Relaxed structures: GeSi5N8

The amount of O in GeSi5N8 was varied, by putting it in place of one N atom (site 1 of 8) in cells of 28 and 14 atoms. In each cell the atoms and the lattice relaxed.

O substituting for N (site 1 of 8) in GeSi5N8 (Pm), 6.25% O, relaxed in PBE (VASP):
28
Lattice="0 -5.9079 0 7.7905 0 -0.0857 -3.9698 2.954 6.8187" pbc="T T T"
N 5.326 -2.954 0.128
N 5.319 0 0.176
Si 5.276 -4.429 1.142
Si 5.276 -1.479 1.142
Si 2.234 -4.427 1.579
Si 2.234 -1.481 1.579
N 1.416 0 2.013
N 1.391 -2.954 2.082
N 3.865 -4.412 2.19
N 3.865 -1.496 2.19
N -1.054 -4.436 2.256
N -1.054 -1.472 2.256
Si -0.181 0 2.661
Si -0.226 -2.954 2.778
Si 4.024 -1.488 3.934
Si 4.024 1.488 3.934
O 0.288 0 4.284
N 4.857 -2.954 4.366
N 4.735 0 4.405
N -0.003 -2.954 4.521
N 2.474 -1.509 4.777
N 2.474 1.509 4.777
Si 1.594 -2.954 5.24
Si 1.712 0 5.206
Ge -1.511 -2.954 5.632
Ge -1.547 0 5.626
N -1.659 -1.496 6.695
N -1.659 1.496 6.695

O substituting for N (site 1 of 8) in GeSi5N8 (Pm), 12.5% O, spin-polarized, relaxed in PBE (VASP):
14
Lattice="0 -2.9544 0 -7.6982 0 0.2519 4.0686 0 -7.0118" pbc="T T T"
N 1.686 0 -6.767
Si 1.592 -1.477 -5.76
Si -1.522 -1.477 -5.169
N 0.164 -1.477 -4.725
N -2.241 0 -4.582
N -4.687 -1.477 -4.425
Si -3.854 0 -3.959
Si 0.335 -1.477 -2.953
N 1.127 0 -2.551
O -3.474 0 -2.326
N -1.172 -1.477 -1.967
Si -1.995 0 -1.507
Ge -5.414 0 -0.808
N -5.955 -1.477 0.178
